Relaxed structures: AuInTe2

In AuInTe2, one Au atom in 7 was replaced by Ag, Cd or Pt. All runs used one cell of 28 atoms, in which the atoms and the lattice relaxed.

Ag substituting for Au in AuInTe2 (R3m), 1 in 7, relaxed in PBEsol (VASP):
{"group": "R3", "cell": {"a": 12.032, "c": 21.942}, "sites": [["Ag", "3a", 0, 0, 0.9946], ["Au", "9b", 0.0474, 0.2379, 0.6534], ["Au", "9b", 0.1423, 0.7147, 0.9865], ["In", "3a", 0, 0, 0.5082], ["In", "9b", 0.0482, 0.241, 0.1757], ["In", "9b", 0.1426, 0.714, 0.5081], ["Te", "3a", 0, 0, 0.123], ["Te", "3a", 0, 0, 0.6345], ["Te", "9b", 0.0474, 0.2378, 0.7852], ["Te", "9b", 0.0477, 0.2378, 0.3019], ["Te", "9b", 0.1426, 0.7139, 0.1186], ["Te", "9b", 0.1431, 0.7149, 0.634]]}

Cd substituting for Au in AuInTe2 (R3m), 1 in 7, relaxed in PBEsol (VASP):
{"group": "R3", "cell": {"a": 12.115, "c": 21.932}, "sites": [["Au", "9b", 0.0422, 0.2349, 0.6549], ["Au", "9b", 0.1455, 0.7165, 0.9882], ["Cd", "3a", 0, 0, 0.9924], ["In", "3a", 0, 0, 0.5081], ["In", "9b", 0.0499, 0.2446, 0.1754], ["In", "9b", 0.1426, 0.7134, 0.506], ["Te", "3a", 0, 0, 0.1259], ["Te", "3a", 0, 0, 0.6344], ["Te", "9b", 0.047, 0.2381, 0.7852], ["Te", "9b", 0.049, 0.2372, 0.3016], ["Te", "9b", 0.1377, 0.7174, 0.6329], ["Te", "9b", 0.1428, 0.7126, 0.1187]]}

Pt substituting for Au in AuInTe2 (R3m), 1 in 7, relaxed in PBEsol (VASP):
{"group": "R3", "cell": {"a": 11.935, "c": 22.061}, "sites": [["Au", "9b", 0.048, 0.8081, 0.6799], ["Au", "9b", 0.1452, 0.4256, 0.0137], ["In", "3a", 0, 0, 0.4921], ["In", "9b", 0.0475, 0.8091, 0.157], ["In", "9b", 0.1434, 0.4305, 0.4916], ["Pt", "3a", 0, 0, 0.0041], ["Te", "3a", 0, 0, 0.366], ["Te", "3a", 0, 0, 0.8848], ["Te", "9b", 0.0442, 0.8163, 0.0307], ["Te", "9b", 0.0486, 0.8099, 0.5482], ["Te", "9b", 0.1418, 0.4269, 0.3653], ["Te", "9b", 0.1432, 0.4291, 0.8814]]}
